Magnetic moments of Ca2MnGe2O8 (P4bm)

The starting structure is that of Sr2TiSi2O8 (P4bm), with Ti replaced by Mn, Sr replaced by Ca, and Si replaced by Ge.

VASP relaxed the atoms and the lattice in PBE+U, with PBE PAW potentials (O, Ca_pv, Mn_pv, Ge_d), a 520 eV cutoff, Gaussian smearing of 0.05 eV, U = 3.9 eV on Mn d and 3×3×5 k-points along the computed cell's own vectors. r2SCAN was run once at that geometry, with no U, from the same starting spins. The spins are collinear and spin–orbit coupling is left out, so no moment has an orbital part. An atom's moment is the part within a sphere round it, so the atoms' moments needn't add up to the cell's. In a test, such moments on V to Ni lay typically 0.2 to 0.4 μB from measured ordered moments. In a test, a search of spin orders like the one below ended with antiparallel spins for three in four known antiferromagnets, and with parallel ones for seven in eight ferromagnets.

Computing times, on virtual CPUs of a shared Intel Xeon server
Method | k-points | Work | Runs | Total CPU time
PBE+U (VASP) | 3×3×5 | 1 cell of 26 atoms, relaxed | 6 | 2.7 h
r2SCAN (VASP) | 3×3×5 | 1 cell of 26 atoms, fixed geometry | 1 | 67 min
A total includes any relaxation, mostly from another method's geometry, and further runs for band edges, spin states, other properties or references, whose cells and meshes can differ.

A machine-learned potential finds that the relaxed structure, once disturbed, distorts and gains about 52 meV per atom or more. The PBE+U formation energy is against the pure elements, each relaxed by the same method but with no U on Mn. It includes the fitted corrections of Wang et al. (2021) that the Materials Project uses: −0.687 eV for each O and −1.668 eV for each Mn. In a test on known compounds, such values lay typically 0.05 eV per atom from measured enthalpies, and over 0.18 in one case of ten. It doesn't show whether the crystal is stable against other compounds.

The crystal is tetragonal (P4bm). Its 26-atom cell in JSON:
{"lattice_angstrom": [[8.4978, 0.0, 0.0], [0.0, 8.4978, 0.0], [0.0, 0.0, 5.1283]], "species": ["O", "O", "O", "O", "O", "O", "O", "O", "O", "O", "O", "O", "O", "O", "O", "O", "Ca", "Ca", "Ca", "Ca", "Mn", "Mn", "Ge", "Ge", "Ge", "Ge"], "fractional": [[0.5, 0.0, 0.6692], [0.0, 0.5, 0.6692], [0.3689, 0.8689, 0.1777], [0.6311, 0.1311, 0.1777], [0.8689, 0.6311, 0.1777], [0.1311, 0.3689, 0.1777], [0.1875, 0.8973, 0.6897], [0.8125, 0.1027, 0.6897], [0.6875, 0.6027, 0.6897], [0.3125, 0.3973, 0.6897], [0.1027, 0.1875, 0.6897], [0.8973, 0.8125, 0.6897], [0.3973, 0.6875, 0.6897], [0.6027, 0.3125, 0.6897], [0.5, 0.5, 0.2596], [0.0, 0.0, 0.2596], [0.1738, 0.6738, 0.9754], [0.8262, 0.3262, 0.9754], [0.6738, 0.8262, 0.9754], [0.3262, 0.1738, 0.9754], [0.5, 0.5, 0.5957], [0.0, 0.0, 0.5957], [0.3627, 0.8627, 0.5133], [0.6373, 0.1373, 0.5133], [0.8627, 0.6373, 0.5133], [0.1373, 0.3627, 0.5133]]}

Spin moments in μB, in the same order of atoms:
PBE+U: 0.00 0.00 0.00 0.00 0.00 0.00 0.02 0.02 −0.02 −0.02 0.02 0.02 −0.02 −0.02 0.05 −0.05 0.00 0.00 0.00 0.00 2.86 −2.86 0.00 0.00 0.00 0.00
r2SCAN: 0.00 0.00 0.00 0.00 0.00 0.00 0.00 0.00 0.00 0.00 0.00 0.00 0.00 0.00 0.16 −0.16 0.00 0.00 0.00 0.00 2.63 −2.63 0.00 0.00 0.00 0.00

Property | Method and value
Net spin moment of the 26-atom cell | PBE+U gives 0.00 μB, r2SCAN gives 0.00 μB
Formation energy | PBE+U gives −2.352 eV/atom
Volume | PBE+U gives 14.24 Å³ per atom

In PBE+U the state given has antiparallel spins that cancel, and a gap at the computed k-points. Its spins started with sizes of 5 μB on Mn. The crystal was first relaxed from a start with parallel spins, and one other pattern of signs was then tried at that geometry. That lay 1 meV per atom of Mn below the first state, so it was relaxed in its turn and is the one given. The first had parallel spins, with a net moment of 6.00 μB for this cell. So small a difference leaves the true order open. The relaxation kept the symmetry of the atoms and their starting spins. Any distortions of under 0.02 Å were then averaged out.